Relaxed structures: NiZn

Films of NiZn with (110) faces were cut to different thicknesses. Each has the bulk's composition, and bare surfaces. The in-plane lattice was held at the bulk's, and all atoms relaxed.

NiZn (P4/mmm), relaxed in r2SCAN (VASP):
{"group": "P4/mmm", "cell": {"a": 2.699, "c": 3.186}, "sites": [["Ni", "1a", 0, 0, 0], ["Zn", "1d", 0.5, 0.5, 0.5]]}

The (110) surface of NiZn (P4/mmm), 3.8 Å film, relaxed in r2SCAN (VASP):
4
Lattice="3.8168 0 0 0 3.1854 0 0 0 14.8871" pbc="T T F"
Zn 0 1.593 6.311
Ni 1.908 0 6.711
Ni 0 0 8.176
Zn 1.908 1.593 8.576

The (110) surface of NiZn (P4/mmm), 5.7 Å film, relaxed in r2SCAN (VASP):
6
Lattice="3.8168 0 0 0 3.1854 0 0 0 16.7742" pbc="T T F"
Zn 0 1.593 6.408
Ni 1.908 0 6.605
Ni 0 0 8.387
Zn 1.908 1.593 8.387
Ni 1.908 0 10.169
Zn 0 1.593 10.366

The (110) surface of NiZn (P4/mmm), 7.5 Å film, relaxed in r2SCAN (VASP):
8
Lattice="3.8168 0 0 0 3.1854 0 0 0 18.6612" pbc="T T F"
Zn 0 1.593 6.389
Ni 1.908 0 6.605
Ni 0 0 8.342
Zn 1.908 1.593 8.416
Zn 0 1.593 10.245
Ni 1.908 0 10.319
Ni 0 0 12.056
Zn 1.908 1.593 12.272

The (110) surface of NiZn (P4/mmm), 9.4 Å film, relaxed in r2SCAN (VASP):
10
Lattice="3.8168 0 0 0 3.1854 0 0 0 20.5483" pbc="T T F"
Zn 0 1.593 6.379
Ni 1.908 0 6.586
Ni 0 0 8.336
Zn 1.908 1.593 8.396
Ni 1.908 0 10.274
Zn 0 1.593 10.274
Ni 0 0 12.213
Zn 1.908 1.593 12.153
Ni 1.908 0 13.962
Zn 0 1.593 14.169
